Relaxed structures: FePt4Ni3

One point defect at a time was put into FePt4Ni3: Fe vacancy; Fe-on-Ni antisite (next to 4 Ni and 8 Pt). The perfect cell has 32 atoms. Its lattice was held, and the atoms relaxed.

FePt4Ni3 (P-4m2), spin-polarized, relaxed in LDA (VASP):
{"group": "P-4m2", "cell": {"a": 3.683, "c": 7.519}, "sites": [["Fe", "1d", 0, 0, 0.5], ["Ni", "1b", 0.5, 0.5, 0], ["Ni", "2g", 0, 0.5, 0.2541], ["Pt", "1a", 0, 0, 0], ["Pt", "1c", 0.5, 0.5, 0.5], ["Pt", "2g", 0, 0.5, 0.7499]]}

A neutral Fe vacancy in FePt4Ni3 (P-4m2), 32-atom cell, spin-polarized, relaxed in LDA (VASP):
{"group": "I-4m2", "cell": {"a": 7.365, "c": 15.038}, "sites": [["Fe", "2c", 0, 0.5, 0.25], ["Fe", "4e", 0, 0, 0.2499], ["Ni", "8g", 0.2496, 0.2496, 0.5], ["Ni", "8i", 0, 0.2483, 0.1268], ["Ni", "8i", 0, 0.2517, 0.627], ["Pt", "2a", 0, 0, 0], ["Pt", "2b", 0, 0, 0.5], ["Pt", "4f", 0, 0.5, 0.5002], ["Pt", "8h", 0.2466, 0.2534, 0.75], ["Pt", "8i", 0, 0.2497, 0.3744], ["Pt", "8i", 0, 0.2515, 0.8746]]}

A neutral Fe-on-Ni antisite (next to 4 Ni and 8 Pt) in FePt4Ni3 (P-4m2), 32-atom cell, spin-polarized, relaxed in LDA (VASP):
{"group": "I-4m2", "cell": {"a": 7.365, "c": 15.038}, "sites": [["Fe", "2a", 0, 0, 0], ["Fe", "8h", 0.2499, 0.2501, 0.75], ["Ni", "2b", 0, 0, 0.5], ["Ni", "4f", 0, 0.5, 0.0004], ["Ni", "8i", 0, 0.2496, 0.8732], ["Ni", "8i", 0, 0.25, 0.3736], ["Pt", "2c", 0, 0.5, 0.25], ["Pt", "2d", 0, 0.5, 0.75], ["Pt", "4e", 0, 0, 0.2505], ["Pt", "8g", 0.2491, 0.2491, 0], ["Pt", "8i", 0, 0.2495, 0.1254], ["Pt", "8i", 0, 0.25, 0.6247]]}
